Relaxed structures: Fe

In pure Fe, every Fe atom was replaced by Ni, Ir or Pt. Each began in the structure of Fe, and the atoms and the lattice relaxed within its symmetry.

Fe (P63/mmc), relaxed in PW91 (GPAW) (doubtful):
{"group": "P6_3/mmc", "cell": {"a": 2.469, "c": 3.904}, "sites": [["Fe", "2c", "1/3", "2/3", 0.25]]}

Ni (P63/mmc), spin-polarized, relaxed in PW91 (GPAW):
{"group": "P6_3/mmc", "cell": {"a": 2.482, "c": 4.089}, "sites": [["Ni", "2c", "1/3", "2/3", 0.25]]}

Ni (P63/mmc), spin-polarized, relaxed in PBEsol (CP2K):
{"group": "P6_3/mmc", "cell": {"a": 2.454, "c": 4.036}, "sites": [["Ni", "2c", "1/3", "2/3", 0.25]]}

Ir (P63/mmc), relaxed in PBE (VASP):
{"group": "P6_3/mmc", "cell": {"a": 2.749, "c": 4.455}, "sites": [["Ir", "2c", "1/3", "2/3", 0.25]]}

Ir (P63/mmc), relaxed in PW91 (GPAW):
{"group": "P6_3/mmc", "cell": {"a": 2.748, "c": 4.454}, "sites": [["Ir", "2c", "1/3", "2/3", 0.25]]}

Pt (P63/mmc), relaxed in PW91 (GPAW):
{"group": "P6_3/mmc", "cell": {"a": 2.762, "c": 4.782}, "sites": [["Pt", "2c", "1/3", "2/3", 0.25]]}
